Crystal record: Ni4B6O15 (R3)

The starting structure is that of Al4B6O15 (R3), with Al replaced by Ni.

VASP relaxed the atoms and the lattice in PBE+U, with PBE PAW potentials (B, O, Ni_pv), a 520 eV cutoff, Gaussian smearing of 0.05 eV, U = 6.2 eV on Ni d and 4×4×4 k-points along the computed cell's own vectors. r2SCAN was run once at that geometry, with no U, from the same starting spins. The spins are collinear and spin–orbit coupling is left out, so no moment has an orbital part. An atom's moment is the part within a sphere round it, so the atoms' moments needn't add up to the cell's. In a test, such moments on V to Ni lay typically 0.2 to 0.4 μB from measured ordered moments. In a test, a search of spin orders like the one below ended with antiparallel spins for three in four known antiferromagnets, and with parallel ones for seven in eight ferromagnets.

Computing times, on virtual CPUs of a shared server
Method | k-points | Work | Runs | Total CPU time
PBE+U (VASP) | 4×4×4 | 1 cell of 25 atoms, relaxed | 10 | 9.9 h
r2SCAN (VASP) | 4×4×4 | 1 cell of 25 atoms, fixed geometry | 1 | 62 min
A total includes any relaxation, mostly from another method's geometry, and further runs for band edges, spin states, other properties or references, whose cells and meshes can differ.

In a metal, r2SCAN tends to overstate moments. The PBE+U formation energy is against the pure elements, each relaxed by the same method but with no U on Ni. It includes the fitted corrections of Wang et al. (2021) that the Materials Project uses: −0.687 eV for each O and −2.541 eV for each Ni. In a test on known compounds, such values lay typically 0.05 eV per atom from measured enthalpies, and over 0.18 in one case of ten. It doesn't show whether the crystal is stable against other compounds.

The crystal is trigonal, R3 (No. 146, hexagonal axes), with a = 12.030 Å, c = 6.652 Å. These and the sites are of the conventional cell, and the computed one has 25 atoms.

Element | Site | Position | Spin moment in PBE+U (μB) | Spin moment in r2SCAN (μB)
B | 9b | 0.4834, 0.1954, 0.0114 | 0.02 | 0.02
B | 9b | 0.1357, 0.1980, 0.3414 | 0.02 | 0.02
O | 9b | 0.3829, 0.2043, 0.0982 | −0.21 | −0.08
O | 9b | 0.0325, 0.1616, 0.4721 | −0.02 | 0.00
O | 9b | 0.5605, 0.1785, 0.1451 | −0.16 | −0.03
O | 9b | 0.1220, 0.1564, 0.1472 | −0.12 | −0.05
O | 9b | 0.0513, 0.6430, 0.0699 | −0.16 | −0.04
Ni | 9b | 0.6389, 0.0749, 0.2756 | 1.53 | 1.12
Ni | 3a | 0, 0, 0.9989 | 1.63 | 1.20

Property | Method and value
Net spin moment of the 25-atom cell | PBE+U gives 4.00 μB, r2SCAN gives 3.99 μB
Formation energy | PBE+U gives −2.046 eV/atom
Volume | PBE+U gives 11.12 Å³ per atom

In PBE+U the state given has parallel spins, and no gap or one of under 0.1 eV. Its spins started with sizes of 1 μB on Ni. The crystal was first relaxed from a start with parallel spins, and two other patterns of signs were then tried at that geometry. The first state is the one given. The nearest other had antiparallel spins that cancel, and lay 66 meV per atom of Ni above it. An order that wasn't tried may lie lower. The relaxation kept the symmetry of the atoms and their starting spins. Any distortions of under 0.02 Å were then averaged out.